Triclinic CsKSb2SSe3 from first principles

CsKSb2SSe3 was derived from K2Sb2SSe3 (P1) by replacing 50% of the K by Cs in an ordered pattern.

Our DFT code relaxed the cell in HSE06, with our DFT code's soft PAW datasets, plane waves to 420 eV, Gaussian smearing of 0.02 eV, and energies, forces and stresses corrected to twice the k-points along each axis by r2SCAN's change. A copy was also relaxed with r2SCAN (our DFT code).

Computing times, on virtual CPUs of a shared AMD EPYC server
Method | k-points | One run
HSE06 (our DFT code) | 3×3×3 | 70 s on 2 CPUs
r2SCAN (our DFT code) | 4×4×4 | 1.9 min on 1 CPU
LAK (VASP) | 4×4×4 | not given
DD-PBE0 (our DFT code) | 2×2×2 | 49 s on 1 CPU
One run is the wall time to compute the 8-atom cell from scratch, at fixed geometry with those k-points, plus any analysis of its bands, orbitals and charges, which differs between methods. One run of DD-PBE0 (our DFT code) leaves out the run for its permittivity. Semilocal runs correct the energies, forces and stresses of HSE06 (our DFT code) for a coarse k-mesh, and a single run's time leaves them out.

Spin-orbit coupling is left out of the properties listed below, though the crystal holds Sb. The formation energy's elemental references include the S8 molecule. The HSE06 k-mesh is coarse, which can put its gap about 0.05 eV off.

The crystal is triclinic (P1). Its primitive cell in JSON:
{"lattice_angstrom": [[7.0531, -0.1677, 0.0217], [-0.6155, 7.0165, 0.1714], [-2.5966, -2.7265, 6.0781]], "species": ["S", "Cs", "K", "Se", "Se", "Se", "Sb", "Sb"], "fractional": [[0.7662, 0.6119, 0.4689], [0.9994, 0.0175, 0.9856], [0.2988, 0.7058, 0.5124], [0.3792, 0.2341, 0.5526], [0.5313, 0.0902, 0.0533], [0.9249, 0.5121, 0.9952], [0.5772, 0.4454, 0.0255], [0.7261, 0.2865, 0.5142]]}

Property | Method and value
Band gap (eV) | HSE06 gives 2.26, r2SCAN gives 1.82
Formation energy (eV/atom) | HSE06 gives −0.769, r2SCAN gives −0.821
Volume per atom (Å³) | HSE06 gives 38.00, r2SCAN gives 36.96

In HSE06 the gap is indirect. Local-orbital LDA in the program CP2K disagrees on the volume per atom, giving 33.27 Å³.

At 0 K, HSE06 finds no imaginary vibration at the zone centre, though PBEsol in our DFT code finds a vibration that is very soft or unstable. Its HSE06 energy of mixing from K2Sb2SSe3 and Cs2Sb2SSe3 in the P1 structure is +17 meV/atom.